Relaxed structures: NbO2

In NbO2, every Nb atom was replaced by Ti, V or Hf. Each began in the structure of NbO2, and the atoms and the lattice relaxed within its symmetry.

TiO2 (P42/mnm), held on the lattice of NbO2, relaxed in PBEsol (VASP):
{"group": "P4_2/mnm", "cell": {"a": 4.92, "c": 2.885}, "sites": [["O", "4f", 0.1879, 0.8121, 0.5], ["Ti", "2a", 0, 0, 0]]}
